Relaxed structures: Mg2ScPd2

A uniaxial stress strained Mg2ScPd2 along [001]. Positive strain is tensile. Indices refer to the conventional cell of the ordered crystal (C2/m). The atoms and the rest of the lattice relaxed, so that the only stress is the imposed one.

Mg2ScPd2 (C2/m), relaxed in WC (Quantum ESPRESSO):
{"group": "C2/m", "cell": {"a": 7.845, "b": 4.556, "c": 5.493, "beta": 117.96}, "sites": [["Mg", "4i", 0.215, 0, 0.6424], ["Pd", "4i", 0.0987, 0.5, 0.7943], ["Sc", "2a", 0, 0, 0]]}

Mg2ScPd2 (C2/m), relaxed in MS-B86bl (VASP):
{"group": "C2/m", "cell": {"a": 7.932, "b": 4.611, "c": 5.535, "beta": 117.79}, "sites": [["Mg", "4i", 0.2162, 0, 0.6442], ["Pd", "4i", 0.099, 0.5, 0.7936], ["Sc", "2a", 0, 0, 0]]}

Mg2ScPd2 (C2/m), relaxed in HISS+SOC (our DFT code) (doubtful: it relaxed to a cell whose proportions differ from the given one's by over 8%):
{"group": "C2/m", "cell": {"a": 8.211, "b": 4.401, "c": 5.818, "beta": 122.44}, "sites": [["Mg", "4i", 0.2066, 0, 0.6413], ["Pd", "4i", 0.0939, 0.5, 0.7971], ["Sc", "2a", 0, 0, 0]]}

Mg2ScPd2 (C2/m), -0.8% uniaxial strain along [001], relaxed in PBEsol (our DFT code):
{"group": "C2/m", "cell": {"a": 7.818, "b": 4.57, "c": 5.44, "beta": 117.45}, "sites": [["Mg", "4i", 0.2161, 0, 0.6414], ["Pd", "4i", 0.1004, 0.5, 0.7955], ["Sc", "2a", 0, 0, 0]]}

Mg2ScPd2 (C2/m), -0.8% uniaxial strain along [001], relaxed in r2SCAN (our DFT code):
{"group": "C2/m", "cell": {"a": 7.875, "b": 4.587, "c": 5.499, "beta": 117.64}, "sites": [["Mg", "4i", 0.2158, 0, 0.6422], ["Pd", "4i", 0.0998, 0.5, 0.7954], ["Sc", "2a", 0, 0, 0]]}

Mg2ScPd2 (C2/m), -0.8% uniaxial strain along [001], relaxed in MS-B86bl (VASP):
{"group": "C2/m", "cell": {"a": 7.889, "b": 4.636, "c": 5.491, "beta": 116.97}, "sites": [["Mg", "4i", 0.2182, 0, 0.6442], ["Pd", "4i", 0.1005, 0.5, 0.7933], ["Sc", "2a", 0, 0, 0]]}

Mg2ScPd2 (C2/m), -0.8% uniaxial strain along [001], relaxed in HSE06 (our DFT code):
{"group": "C2/m", "cell": {"a": 7.84, "b": 4.63, "c": 5.467, "beta": 116.89}, "sites": [["Mg", "4i", 0.219, 0, 0.644], ["Pd", "4i", 0.1034, 0.5, 0.7981], ["Sc", "2a", 0, 0, 0]]}

Mg2ScPd2 (C2/m), -0.8% uniaxial strain along [001], relaxed in HISS+SOC (our DFT code) (doubtful: it relaxed to a cell whose proportions differ from the given one's by over 8%):
{"group": "C2/m", "cell": {"a": 8.175, "b": 4.421, "c": 5.771, "beta": 121.9}, "sites": [["Mg", "4i", 0.2076, 0, 0.6419], ["Pd", "4i", 0.0947, 0.5, 0.7972], ["Sc", "2a", 0, 0, 0]]}

Mg2ScPd2 (C2/m), +0.8% uniaxial strain along [001], relaxed in PBEsol (our DFT code):
{"group": "C2/m", "cell": {"a": 7.897, "b": 4.522, "c": 5.528, "beta": 118.97}, "sites": [["Mg", "4i", 0.2129, 0, 0.6415], ["Pd", "4i", 0.0978, 0.5, 0.7955], ["Sc", "2a", 0, 0, 0]]}

Mg2ScPd2 (C2/m), +0.8% uniaxial strain along [001], relaxed in r2SCAN (our DFT code):
{"group": "C2/m", "cell": {"a": 7.963, "b": 4.534, "c": 5.588, "beta": 119.24}, "sites": [["Mg", "4i", 0.2126, 0, 0.6422], ["Pd", "4i", 0.0975, 0.5, 0.795], ["Sc", "2a", 0, 0, 0]]}

Mg2ScPd2 (C2/m), +0.8% uniaxial strain along [001], relaxed in MS-B86bl (VASP):
{"group": "C2/m", "cell": {"a": 7.97, "b": 4.588, "c": 5.579, "beta": 118.55}, "sites": [["Mg", "4i", 0.2146, 0, 0.6442], ["Pd", "4i", 0.098, 0.5, 0.7936], ["Sc", "2a", 0, 0, 0]]}

Mg2ScPd2 (C2/m), +0.8% uniaxial strain along [001], relaxed in HSE06 (our DFT code):
{"group": "C2/m", "cell": {"a": 7.913, "b": 4.584, "c": 5.555, "beta": 118.43}, "sites": [["Mg", "4i", 0.2148, 0, 0.6439], ["Pd", "4i", 0.0998, 0.5, 0.7983], ["Sc", "2a", 0, 0, 0]]}

Mg2ScPd2 (C2/m), +0.8% uniaxial strain along [001], relaxed in HISS+SOC (our DFT code) (doubtful: it relaxed to a cell whose proportions differ from the given one's by over 8%):
{"group": "C2/m", "cell": {"a": 8.249, "b": 4.379, "c": 5.867, "beta": 122.96}, "sites": [["Mg", "4i", 0.2058, 0, 0.6405], ["Pd", "4i", 0.0933, 0.5, 0.7971], ["Sc", "2a", 0, 0, 0]]}

Mg2ScPd2 (C2/m), +1.6% uniaxial strain along [001], relaxed in PBEsol (our DFT code):
{"group": "C2/m", "cell": {"a": 7.953, "b": 4.487, "c": 5.572, "beta": 119.8}, "sites": [["Mg", "4i", 0.2116, 0, 0.6414], ["Pd", "4i", 0.0969, 0.5, 0.7948], ["Sc", "2a", 0, 0, 0]]}

Mg2ScPd2 (C2/m), +1.6% uniaxial strain along [001], relaxed in WC (Quantum ESPRESSO):
{"group": "C2/m", "cell": {"a": 7.967, "b": 4.485, "c": 5.59, "beta": 119.94}, "sites": [["Mg", "4i", 0.2116, 0, 0.6421], ["Pd", "4i", 0.0965, 0.5, 0.7939], ["Sc", "2a", 0, 0, 0]]}

Mg2ScPd2 (C2/m), +1.6% uniaxial strain along [001], relaxed in r2SCAN (our DFT code):
{"group": "C2/m", "cell": {"a": 8.028, "b": 4.492, "c": 5.633, "beta": 120.1}, "sites": [["Mg", "4i", 0.211, 0, 0.642], ["Pd", "4i", 0.0964, 0.5, 0.7942], ["Sc", "2a", 0, 0, 0]]}

Mg2ScPd2 (C2/m), +1.6% uniaxial strain along [001], relaxed in MS-B86bl (VASP):
{"group": "C2/m", "cell": {"a": 8.015, "b": 4.56, "c": 5.623, "beta": 119.36}, "sites": [["Mg", "4i", 0.2132, 0, 0.6442], ["Pd", "4i", 0.0971, 0.5, 0.7931], ["Sc", "2a", 0, 0, 0]]}

Mg2ScPd2 (C2/m), +1.6% uniaxial strain along [001], relaxed in HSE06 (our DFT code):
{"group": "C2/m", "cell": {"a": 7.963, "b": 4.551, "c": 5.599, "beta": 119.27}, "sites": [["Mg", "4i", 0.2131, 0, 0.6437], ["Pd", "4i", 0.0986, 0.5, 0.7974], ["Sc", "2a", 0, 0, 0]]}

Mg2ScPd2 (C2/m), +1.6% uniaxial strain along [001], relaxed in HISS+SOC (our DFT code) (doubtful: it relaxed to a cell whose proportions differ from the given one's by over 8%):
{"group": "C2/m", "cell": {"a": 8.287, "b": 4.357, "c": 5.914, "beta": 123.45}, "sites": [["Mg", "4i", 0.205, 0, 0.6397], ["Pd", "4i", 0.0928, 0.5, 0.7971], ["Sc", "2a", 0, 0, 0]]}

Mg2ScPd2 (C2/m), +1.6% uniaxial strain along [001], other dimensions held, relaxed in PBEsol (our DFT code):
{"group": "C2/m", "cell": {"a": 7.884, "b": 4.547, "c": 5.571, "beta": 118.59}, "sites": [["Mg", "4i", 0.2138, 0, 0.6426], ["Pd", "4i", 0.0986, 0.5, 0.7957], ["Sc", "2a", 0, 0, 0]]}

Mg2ScPd2 (C2/m), +1.6% uniaxial strain along [001], other dimensions held, relaxed in r2SCAN (our DFT code):
{"group": "C2/m", "cell": {"a": 7.946, "b": 4.562, "c": 5.632, "beta": 118.82}, "sites": [["Mg", "4i", 0.2135, 0, 0.6432], ["Pd", "4i", 0.0984, 0.5, 0.7955], ["Sc", "2a", 0, 0, 0]]}

Mg2ScPd2 (C2/m), +1.6% uniaxial strain along [001], other dimensions held, relaxed in MS-B86bl (VASP):
{"group": "C2/m", "cell": {"a": 7.96, "b": 4.611, "c": 5.623, "beta": 118.16}, "sites": [["Mg", "4i", 0.2154, 0, 0.6452], ["Pd", "4i", 0.0985, 0.5, 0.7938], ["Sc", "2a", 0, 0, 0]]}

Mg2ScPd2 (C2/m), +1.6% uniaxial strain along [001], other dimensions held, relaxed in HSE06 (our DFT code):
{"group": "C2/m", "cell": {"a": 7.904, "b": 4.607, "c": 5.599, "beta": 118.04}, "sites": [["Mg", "4i", 0.2158, 0, 0.6449], ["Pd", "4i", 0.1009, 0.5, 0.7992], ["Sc", "2a", 0, 0, 0]]}

Mg2ScPd2 (C2/m), +1.6% uniaxial strain along [001], other dimensions held, relaxed in HISS+SOC (our DFT code) (doubtful: it relaxed to a cell whose proportions differ from the given one's by over 8%):
{"group": "C2/m", "cell": {"a": 8.246, "b": 4.401, "c": 5.912, "beta": 122.82}, "sites": [["Mg", "4i", 0.2064, 0, 0.6414], ["Pd", "4i", 0.0938, 0.5, 0.7976], ["Sc", "2a", 0, 0, 0]]}
